Relaxed structures: Ga2AlAs2Sb

In Ga2AlAs2Sb, every Al atom was replaced by B or In. Each began in the structure of Ga2AlAs2Sb, and the atoms and the lattice relaxed within its symmetry.

Ga2AlAs2Sb (I-4m2), relaxed in r2SCAN (VASP):
{"group": "I-4m2", "cell": {"a": 4.128, "c": 17.435}, "sites": [["Al", "2b", 0, 0, 0.5], ["As", "4f", 0, 0.5, 0.0787], ["Ga", "4e", 0, 0, 0.1586], ["Sb", "2d", 0, 0.5, 0.75]]}

Ga2InAs2Sb (I-4m2), relaxed in r2SCAN (VASP):
{"group": "I-4m2", "cell": {"a": 4.22, "c": 17.983}, "sites": [["As", "4f", 0, 0.5, 0.0877], ["Ga", "4e", 0, 0, 0.1628], ["In", "2b", 0, 0, 0.5], ["Sb", "2d", 0, 0.5, 0.75]]}

Ga2InAs2Sb (I-4m2), relaxed in PBE (GPAW):
{"group": "I-4m2", "cell": {"a": 4.277, "c": 18.195}, "sites": [["As", "4f", 0, 0.5, 0.0872], ["Ga", "4e", 0, 0, 0.163], ["In", "2b", 0, 0, 0.5], ["Sb", "2d", 0, 0.5, 0.75]]}
